Relaxed structures: NiMg

In NiMg, one Ni atom in 16 was replaced by Ag, Pt or Au. All runs used one cell of 32 atoms, in which the atoms and the lattice relaxed.

NiMg (Pm-3m), relaxed in r2SCAN+rVV10 (VASP):
{"group": "Pm-3m", "cell": {"a": 3.001}, "sites": [["Mg", "1b", 0.5, 0.5, 0.5], ["Ni", "1a", 0, 0, 0]]}

Ag substituting for Ni in NiMg (Pm-3m), 1 in 16, relaxed in PBEsol (VASP):
{"group": "Fm-3m", "cell": {"a": 12.115}, "sites": [["Ag", "4a", 0, 0, 0], ["Mg", "32f", 0.1244, 0.1244, 0.3756], ["Mg", "32f", 0.1283, 0.1283, 0.1283], ["Ni", "4b", 0, 0, 0.5], ["Ni", "8c", 0.25, 0.25, 0.25], ["Ni", "24d", 0, 0.25, 0.25], ["Ni", "24e", 0, 0, 0.2499]]}

Ag substituting for Ni in NiMg (Pm-3m), 1 in 16, relaxed in r2SCAN+rVV10 (VASP):
{"group": "Fm-3m", "cell": {"a": 12.082}, "sites": [["Ag", "4a", 0, 0, 0], ["Mg", "32f", 0.1244, 0.1244, 0.3756], ["Mg", "32f", 0.1283, 0.1283, 0.1283], ["Ni", "4b", 0, 0, 0.5], ["Ni", "8c", 0.25, 0.25, 0.25], ["Ni", "24d", 0, 0.25, 0.25], ["Ni", "24e", 0, 0, 0.2502]]}

Pt substituting for Ni in NiMg (Pm-3m), 1 in 16, relaxed in PBEsol (VASP):
{"group": "Fm-3m", "cell": {"a": 12.076}, "sites": [["Mg", "32f", 0.1247, 0.1247, 0.3753], ["Mg", "32f", 0.1266, 0.1266, 0.1266], ["Ni", "4b", 0, 0, 0.5], ["Ni", "8c", 0.25, 0.25, 0.25], ["Ni", "24d", 0, 0.25, 0.25], ["Ni", "24e", 0, 0, 0.2495], ["Pt", "4a", 0, 0, 0]]}

Pt substituting for Ni in NiMg (Pm-3m), 1 in 16, relaxed in r2SCAN+rVV10 (VASP):
{"group": "Fm-3m", "cell": {"a": 12.04}, "sites": [["Mg", "32f", 0.1247, 0.1247, 0.3753], ["Mg", "32f", 0.1266, 0.1266, 0.1266], ["Ni", "4b", 0, 0, 0.5], ["Ni", "8c", 0.25, 0.25, 0.25], ["Ni", "24d", 0, 0.25, 0.25], ["Ni", "24e", 0, 0, 0.2499], ["Pt", "4a", 0, 0, 0]]}

Au substituting for Ni in NiMg (Pm-3m), 1 in 16, relaxed in PBEsol (VASP):
{"group": "Fm-3m", "cell": {"a": 12.11}, "sites": [["Au", "4a", 0, 0, 0], ["Mg", "32f", 0.1245, 0.1245, 0.3755], ["Mg", "32f", 0.128, 0.128, 0.128], ["Ni", "4b", 0, 0, 0.5], ["Ni", "8c", 0.25, 0.25, 0.25], ["Ni", "24d", 0, 0.25, 0.25], ["Ni", "24e", 0, 0, 0.2498]]}

Au substituting for Ni in NiMg (Pm-3m), 1 in 16, relaxed in r2SCAN+rVV10 (VASP):
{"group": "Fm-3m", "cell": {"a": 12.076}, "sites": [["Au", "4a", 0, 0, 0], ["Mg", "32f", 0.1245, 0.1245, 0.3755], ["Mg", "32f", 0.128, 0.128, 0.128], ["Ni", "4b", 0, 0, 0.5], ["Ni", "8c", 0.25, 0.25, 0.25], ["Ni", "24d", 0, 0.25, 0.25], ["Ni", "24e", 0, 0, 0.2501]]}
